Crystal record: Sn2Mg2SSe3 (P3m1)

This crystal was modelled from Pb2Cd2SSe3 (P3m1; itself made from CdSe by substitution) by replacing Cd by Mg, then replacing Pb by Sn.

We optimised the atoms and lattice with plane-wave HSE06 in VASP, keeping the symmetry. We then ran G0W0@HSE06 (VASP) on the result. For comparison we relaxed it with r2SCAN (VASP).

Computing times, on virtual CPUs of a shared Intel Xeon server
Method | k-points | One run
HSE06 (VASP) | 3×3×1 | not given
r2SCAN (VASP) | 8×8×2 | not given
GLLB-SC (GPAW) | 8×8×2 | 85 s on 2 CPUs
mTASK (VASP) | 8×8×2 | not given
SCAN0 (VASP) | 4×4×1 | not given
G0W0@HSE06 (VASP) | 4×4×1 | not given
One run is the wall time to compute the 8-atom cell from scratch, at fixed geometry with those k-points, plus any analysis of its bands, orbitals and charges, which differs between methods. Semilocal runs correct the energies, forces and stresses of HSE06 (VASP) for a coarse k-mesh, and a single run's time leaves them out.

A machine-learned potential finds that this structure, once disturbed, distorts and gains at least 60 meV per atom. The G0W0@HSE06 gap is rough, as its basis and k-mesh aren't fully converged. The formation energy's elemental references include the S8 molecule. The HSE06 k-mesh is coarse, which can put its gap about 0.1 eV off.

data_Sn2Mg2SSe3
_symmetry_space_group_name_H-M 'P3m1'
_symmetry_Int_Tables_number 156
_cell_length_a 4.098
_cell_length_b 4.098
_cell_length_c 16.826
_cell_angle_alpha 90
_cell_angle_beta 90
_cell_angle_gamma 120
loop_
_atom_site_label
_atom_site_fract_x
_atom_site_fract_y
_atom_site_fract_z
S1 0.3333 0.6667 0.7127
Se1 0.6667 0.3333 0.4185
Se2 0.3333 0.6667 0.2082
Se3 0.6667 0.3333 0.9103
Mg1 0.6667 0.3333 0.2533
Mg2 0.6667 0.3333 0.7444
Sn1 0.3333 0.6667 0.5064
Sn2 0.3333 0.6667 0.998

At 0 K, the machine-learned potential PET-OMAD-S finds it unstable, with imaginary vibration at the zone centre (down to 27i cm⁻¹).

Band gap (eV): HSE06 gives 1.44, G0W0@HSE06 gives 1.84, r2SCAN gives 1.07
Formation energy (eV/atom): HSE06 gives −0.776, r2SCAN gives −0.821
Volume per atom (Å³): HSE06 gives 30.59, r2SCAN gives 30.50
Harmonic-mean electron mass (m_e): r2SCAN gives 0.508

In HSE06 the gap is indirect.